Relaxed structures: Sb2Te3

Hydrostatic pressure was applied to Sb2Te3. The atoms and the lattice relaxed at each pressure.

Sb2Te3 (R-3m), at 1.5 GPa, relaxed in PBE+D3(BJ):
{"group": "R-3m", "cell": {"a": 4.234, "c": 29.444}, "sites": [["Sb", "6c", 0, 0, 0.3995], ["Te", "3a", 0, 0, 0], ["Te", "6c", 0, 0, 0.2088]]}

Sb2Te3 (R-3m), at 3 GPa, relaxed in PBE+D3(BJ):
{"group": "R-3m", "cell": {"a": 4.196, "c": 29.177}, "sites": [["Sb", "6c", 0, 0, 0.3998], ["Te", "3a", 0, 0, 0], ["Te", "6c", 0, 0, 0.2079]]}

Sb2Te3 (R-3m), at 4.5 GPa, relaxed in PBE+D3(BJ):
{"group": "R-3m", "cell": {"a": 4.161, "c": 28.976}, "sites": [["Sb", "6c", 0, 0, 0.3999], ["Te", "3a", 0, 0, 0], ["Te", "6c", 0, 0, 0.2072]]}
